Relaxed structures: CsMgCl3

In CsMgCl3, one Cs atom in 6 was replaced by Rb or Ba. All runs used one cell of 30 atoms, in which the atoms and the lattice relaxed.

Rb substituting for Cs in CsMgCl3 (P63/mmc), 1 in 6, relaxed in PBE (VASP):
{"group": "R32", "cell": {"a": 12.832, "c": 18.762}, "sites": [["Cl", "9d", 0, 0.8189, 0], ["Cl", "9e", 0, 0.5155, 0.5], ["Cl", "18f", 0.0017, 0.8221, 0.3326], ["Cl", "18f", 0.0042, 0.5138, 0.1672], ["Cs", "6c", 0, 0, 0.1665], ["Cs", "9d", 0, 0.3328, 0], ["Mg", "18f", 0.0009, 0.6694, 0.4167], ["Rb", "3b", 0, 0, 0.5]]}

Ba substituting for Cs in CsMgCl3 (P63/mmc), 1 in 6, spin-polarized, relaxed in PBE (VASP):
{"group": "R32", "cell": {"a": 12.856, "c": 18.929}, "sites": [["Ba", "3b", 0, 0, 0.5], ["Cl", "9d", 0, 0.8177, 0], ["Cl", "9e", 0, 0.5226, 0.5], ["Cl", "18f", 0.0043, 0.8237, 0.3294], ["Cl", "18f", 0.0177, 0.5172, 0.1685], ["Cs", "6c", 0, 0, 0.1672], ["Cs", "9d", 0, 0.3315, 0], ["Mg", "18f", 0.001, 0.6736, 0.4159]]}
